Crystal record: Bi4AsTe4Br (C2/m)

The starting structure is that of Bi2Te2Se (R-3m), with Se replaced by equal parts of As and Br in one ordered arrangement.

How was it computed?
Structure relaxed by PBE+D3(BJ) in the program GPAW. Relaxed separately: the machine-learned potential PET-OMat-S+D3(BJ) and r2SCAN+rVV10 (VASP).

Computing times, on virtual CPUs of a shared server
Method | k-points | One run
PBE+D3(BJ) (GPAW) | 6×3×6 | 2.6 min on 6 CPUs
r2SCAN+rVV10 (VASP) | 6×3×6 | not given
HSE06 (VASP) | 3×2×3 | not given
PET-OMat-S+D3(BJ) | n/a | under 1 s on 1 CPU
One run is the wall time to compute the 10-atom cell from scratch, at fixed geometry with those k-points, plus any analysis of its bands, orbitals and charges, which differs between methods.

The formation energy's elemental references include the Br2 molecule. A review of the runs doubts the band gap from HSE06 (VASP), as the step to a band edge, which was taken from another method's bands, may not hold here.

Where are the atoms?
Monoclinic, C2/m (No. 12), with a = 19.800 Å, b = 4.305 Å, c = 7.526 Å, β = 96.5°
As 2d (0, 1/2, 1/2)
Br 2a (0, 0, 0)
Te 4i (0.3182, 0, 0.106), 4i (0.1873, 0, 0.394)
Bi 4i (0.0918, 0, 0.681), 4i (0.5980, 0, 0.217)

What does the calculation predict?
Formation energy (eV/atom): PBE+D3(BJ) gives −0.231, PET-OMat-S+D3(BJ) gives −0.227, r2SCAN+rVV10 gives −0.273
Volume per atom (Å³): PBE+D3(BJ) gives 31.87, PET-OMat-S+D3(BJ) gives 32.00, r2SCAN+rVV10 gives 33.41
Bulk modulus (GPa): PET-OMat-S+D3(BJ) gives 41

It has no band gap in PBE+D3(BJ).

What is known of its stability?
At 0 K, PET-OMat-S+D3(BJ) finds a vibration that is very soft or unstable.